Th2PtAu3 (P-6m2)

Th2PtAu3 was derived from ThNi2 (P6/mmm) by replacing Ni by Au, then replacing 25% of the Au by Co in an ordered pattern, then replacing Co by Pt.

How was it computed?
We optimised the atoms and lattice with plane-wave r2SCAN in our DFT code, keeping the symmetry. For comparison we relaxed it with PBEsol (our DFT code) and the machine-learned potential MACE-MPA-0.

Computing times, on virtual CPUs of a shared Intel Xeon (Granite Rapids) server
Method | k-points | One run
r2SCAN (our DFT code) | 9×9×5 | 1.7 min on 1 CPU
r2SCAN (VASP) | 9×9×5 | not given
PBEsol (our DFT code) | 9×9×5 | 74 s on 1 CPU
r2SCAN+rVV10 (our DFT code) | 9×9×5 | 59 s on 1 CPU
MACE-MPA-0 | n/a | under 1 s on 1 CPU
One run is the wall time to compute the 6-atom cell from scratch, at fixed geometry with those k-points, plus any analysis of its bands, orbitals and charges, which differs between methods.

A machine-learned potential finds that this structure, once disturbed, distorts and gains at least 57 meV per atom. The density of states is a broadened average over interpolated bands, and can be 20% or more from the value at the Fermi level itself.

Where are the atoms?
data_Th2PtAu3
_symmetry_space_group_name_H-M 'P-6m2'
_symmetry_Int_Tables_number 187
_cell_length_a 4.719
_cell_length_b 4.719
_cell_length_c 7.006
_cell_angle_alpha 90
_cell_angle_beta 90
_cell_angle_gamma 120
loop_
_atom_site_label
_atom_site_fract_x
_atom_site_fract_y
_atom_site_fract_z
Pt1 0.3333 0.6667 0
Au1 0.3333 0.6667 0.5
Au2 0.6667 0.3333 0
Au3 0.6667 0.3333 0.5
Th1 0 0 0.2409

What is known of its stability?
At 0 K, MACE-MPA-0 finds it unstable, with imaginary vibration in a supercell of 48 atoms (down to 35i cm⁻¹).

What does the calculation predict?
Property | r2SCAN | PBEsol | MACE-MPA-0
Formation energy (eV/atom) | −0.867 | −0.789 | −0.792
Volume per atom (Å³) | 22.52 | 21.68 | 22.73
Bulk modulus (GPa) | n/a | n/a | 111
Density of states at E_F (states/eV per atom) | 0.69 | 0.74 | n/a

It has no band gap in r2SCAN.